Computed properties of Pb3CGe2 (Cm)

Pb3CGe2 was built from Si3CGe2 (Cm; itself made from SiGe by substitution) by replacing Si by Pb.

Method
Structure relaxed by PBEsol in a DFT program. Relaxed separately: the machine-learned potential PET-MAD-S 1.6 and r2SCAN.

Computing times, on virtual CPUs of a shared Intel Xeon (Granite Rapids) server
Method | k-points | One run
PBEsol | 8×8×8 | 4.5 min on 6 CPUs
r2SCAN | 8×8×8 | 2.1 min on 8 CPUs
PET-MAD-S 1.6 | n/a | under 1 s on 1 CPU
One run is the wall time to compute the 12-atom cell from scratch, at fixed geometry with those k-points, plus any analysis of its bands, orbitals and charges, which differs between methods.

The density of states is a broadened average over interpolated bands, and can be 20% or more from the value at the Fermi level itself. The formation energy's elemental references include diamond-cubic C.

Structure
Monoclinic, Cm (No. 8), with a = 14.183 Å, b = 4.172 Å, c = 12.103 Å, β = 115.8°
C 2a (0.4947, 0, 0.1107), 2a (0.8398, 0, 0.8085)
Pb 2a (0.9876, 0, 0.0022), 2a (0.6430, 0, 0.3000), 2a (0.9932, 0, 0.4971), 2a (0.3387, 0, 0.7045), 2a (0.6884, 0, 0.8337), 2a (0.3531, 0, 0.1553)
Ge 2a (0.1689, 0, 0.4612), 2a (0.5004, 0, 0.6383), 2a (0.1653, 0, 0.9594), 2a (0.8268, 0, 0.2792)

Stability
At 0 K, PET-MAD-S 1.6 finds no imaginary vibration in a supercell of 24 atoms. In PBEsol it is unstable against its elements.

Properties
Method | Formation energy (eV/atom) | Volume per atom (Å³) | Bulk modulus (GPa) | Density of states within 0.4 eV of E_F (states/eV per atom)
PBEsol | 0.779 | 26.86 | n/a | 0.26
PET-MAD-S 1.6 | 0.725 | 27.29 | 52 | n/a
r2SCAN | 0.714 | 27.23 | n/a | 0.22

It has no band gap in PBEsol, and the states at the Fermi level are mainly Ge p and Pb p.